Relaxed structures: In2Ga3AlAs6

In In2Ga3AlAs6, one As atom in 12 (site 4 of 4) was replaced by Se or Sn. All runs used one cell of 24 atoms, in which the atoms and the lattice relaxed.

Se substituting for As (site 4 of 4) in In2Ga3AlAs6 (Pmm2), 1 in 12, relaxed in r2SCAN:
24
Lattice="-4.1151 -0.0002 -5.8421 4.1151 -0.0002 -5.8421 0 -12.4773 -0.0005" pbc="T T T"
As 0.012 -10.542 -10.29
As 0.011 -6.227 -10.297
As -0.005 -1.947 -10.297
In -0.069 -8.377 -8.811
In -0.008 -4.083 -8.759
Al -0.006 -0.017 -8.78
As -2.058 -0.014 -7.368
As 2.058 -0.029 -7.386
As 2.058 -4.097 -7.164
As -2.058 -8.352 -7.116
Se 2.058 -8.353 -7.132
As -2.058 -4.117 -7.145
Ga -2.058 -10.506 -5.863
Ga 2.058 -1.995 -5.853
Ga 2.058 -10.585 -5.825
Ga -2.058 -6.214 -5.837
Ga 2.058 -6.136 -5.796
Ga -2.058 -2 -5.838
As -0.011 -6.226 -4.455
As 0.005 -1.947 -4.455
As -0.012 -10.542 -4.448
In 0.069 -8.376 -2.969
In 0.008 -4.082 -2.917
Al 0.006 -0.017 -2.938

Se substituting for As (site 4 of 4) in In2Ga3AlAs6 (Pmm2), 1 in 12, relaxed in PBEsol:
24
Lattice="-4.1074 0.0002 -5.8281 4.1074 0.0002 -5.8281 0 -12.4415 0.0004" pbc="T T T"
As 0.014 -10.507 -10.266
As 0.014 -6.208 -10.272
As -0.004 -1.944 -10.275
In -0.069 -8.351 -8.786
Al -0.008 -0.016 -8.758
In -0.009 -4.071 -8.74
As 2.054 -0.024 -7.366
As -2.054 -0.015 -7.347
As 2.054 -4.09 -7.151
As -2.054 -8.328 -7.096
Se 2.054 -8.328 -7.116
As -2.054 -4.103 -7.13
Ga -2.054 -10.476 -5.849
Ga 2.054 -10.546 -5.807
Ga -2.054 -6.194 -5.828
Ga 2.054 -6.125 -5.778
Ga -2.054 -1.994 -5.824
Ga 2.054 -1.991 -5.839
As -0.014 -10.507 -4.438
As -0.014 -6.209 -4.443
As 0.004 -1.944 -4.447
In 0.069 -8.352 -2.958
In 0.009 -4.071 -2.912
Al 0.008 -0.016 -2.93

Sn substituting for As (site 4 of 4) in In2Ga3AlAs6 (Pmm2), 1 in 12, relaxed in r2SCAN:
24
Lattice="-4.0776 -0.0006 -5.9089 4.0776 -0.0006 -5.9089 0 -12.4783 -0.0013" pbc="T T T"
As -0.003 -10.598 -10.41
As -0.006 -6.179 -10.424
As 0.002 -1.953 -10.395
In -0.038 -8.381 -9.001
Al 0.014 -0.028 -8.857
In 0.014 -4.086 -8.843
As 2.039 -0.067 -7.432
As -2.039 -0.017 -7.443
As -2.039 -8.352 -7.235
Sn 2.039 -8.342 -7.174
As -2.039 -4.117 -7.23
As 2.039 -4.047 -7.212
Ga 2.039 -10.598 -5.907
Ga -2.039 -10.503 -5.924
Ga -2.039 -6.217 -5.901
Ga 2.039 -6.097 -5.894
Ga -2.039 -2.005 -5.908
Ga 2.039 -1.991 -5.889
As 0.003 -10.597 -4.501
As 0.006 -6.178 -4.515
As -0.002 -1.952 -4.486
In 0.038 -8.38 -3.092
In -0.014 -4.085 -2.934
Al -0.014 -0.027 -2.948

Sn substituting for As (site 4 of 4) in In2Ga3AlAs6 (Pmm2), 1 in 12, relaxed in PBEsol:
24
Lattice="-4.0669 0.0001 -5.8914 4.0669 0.0001 -5.8914 0 -12.4472 0.0002" pbc="T T T"
As -0.002 -10.567 -10.379
As -0.007 -6.163 -10.392
As 0.003 -1.95 -10.365
In -0.035 -8.359 -8.972
In 0.015 -4.075 -8.818
Al 0.015 -0.026 -8.828
As 2.033 -0.069 -7.405
As -2.033 -0.015 -7.417
As -2.033 -8.33 -7.217
As -2.033 -4.107 -7.211
As 2.033 -4.033 -7.194
Sn 2.033 -8.321 -7.148
Ga 2.033 -10.574 -5.887
Ga -2.033 -10.471 -5.906
Ga -2.033 -6.204 -5.885
Ga 2.033 -6.078 -5.878
Ga -2.033 -2.001 -5.892
Ga 2.033 -1.986 -5.867
As 0.002 -10.567 -4.487
As 0.007 -6.164 -4.5
As -0.003 -1.95 -4.474
In 0.035 -8.359 -3.08
In -0.015 -4.075 -2.927
Al -0.015 -0.026 -2.936
